Relaxed structures: BaNiCl6

Hydrostatic pressure was applied to BaNiCl6. The atoms and the lattice relaxed at each pressure.

BaNiCl6 (R-3m), unstable to distortion according to a learned potential, relaxed in PBEsol (GPAW):
{"group": "R-3m", "cell": {"a": 9.162, "c": 7.698}, "sites": [["Ba", "3a", 0, 0, 0], ["Cl", "18h", 0.1052, 0.5526, 0.3346], ["Ni", "3b", 0, 0, 0.5]]}

BaNiCl6 (R-3m), unstable to distortion according to a learned potential, relaxed in BEEF-vdW (VASP):
{"group": "R-3m", "cell": {"a": 9.713, "c": 7.869}, "sites": [["Ba", "3a", 0, 0, 0], ["Cl", "18h", 0.1098, 0.2196, 0.6681], ["Ni", "3b", 0, 0, 0.5]]}

BaNiCl6 (R-3m), at 1 GPa, relaxed in r2SCAN (VASP):
{"group": "R-3m", "cell": {"a": 9.151, "c": 7.792}, "sites": [["Ba", "3a", 0, 0, 0], ["Cl", "18h", 0.1048, 0.5524, 0.3329], ["Ni", "3b", 0, 0, 0.5]]}

BaNiCl6 (R-3m), at 1 GPa, relaxed in PBEsol (GPAW):
{"group": "R-3m", "cell": {"a": 9.027, "c": 7.665}, "sites": [["Ba", "3a", 0, 0, 0], ["Cl", "18h", 0.1023, 0.5511, 0.3347], ["Ni", "3b", 0, 0, 0.5]]}

BaNiCl6 (R-3m), at 1 GPa, relaxed in BEEF-vdW (VASP):
{"group": "R-3m", "cell": {"a": 9.446, "c": 7.856}, "sites": [["Ba", "3a", 0, 0, 0], ["Cl", "18h", 0.1084, 0.5542, 0.3346], ["Ni", "3b", 0, 0, 0.5]]}

BaNiCl6 (R-3m), at 2 GPa, relaxed in r2SCAN (VASP):
{"group": "R-3m", "cell": {"a": 9.046, "c": 7.757}, "sites": [["Ba", "3a", 0, 0, 0], ["Cl", "18h", 0.1027, 0.5513, 0.333], ["Ni", "3b", 0, 0, 0.5]]}

BaNiCl6 (R-3m), at 2 GPa, relaxed in PBEsol (GPAW):
{"group": "R-3m", "cell": {"a": 8.928, "c": 7.629}, "sites": [["Ba", "3a", 0, 0, 0], ["Cl", "18h", 0.1002, 0.5501, 0.335], ["Ni", "3b", 0, 0, 0.5]]}

BaNiCl6 (R-3m), at 2 GPa, relaxed in BEEF-vdW (VASP):
{"group": "R-3m", "cell": {"a": 9.266, "c": 7.832}, "sites": [["Ba", "3a", 0, 0, 0], ["Cl", "18h", 0.1048, 0.5524, 0.3346], ["Ni", "3b", 0, 0, 0.5]]}

BaNiCl6 (R-3m), at 4 GPa, relaxed in r2SCAN (VASP):
{"group": "R-3m", "cell": {"a": 8.891, "c": 7.685}, "sites": [["Ba", "3a", 0, 0, 0], ["Cl", "18h", 0.0996, 0.5498, 0.3334], ["Ni", "3b", 0, 0, 0.5]]}

BaNiCl6 (R-3m), at 4 GPa, relaxed in PBEsol (GPAW):
{"group": "R-3m", "cell": {"a": 8.78, "c": 7.56}, "sites": [["Ba", "3a", 0, 0, 0], ["Cl", "18h", 0.0971, 0.5485, 0.3354], ["Ni", "3b", 0, 0, 0.5]]}

BaNiCl6 (R-3m), at 4 GPa, relaxed in BEEF-vdW (VASP):
{"group": "R-3m", "cell": {"a": 9.03, "c": 7.768}, "sites": [["Ba", "3a", 0, 0, 0], ["Cl", "18h", 0.1001, 0.5501, 0.3348], ["Ni", "3b", 0, 0, 0.5]]}
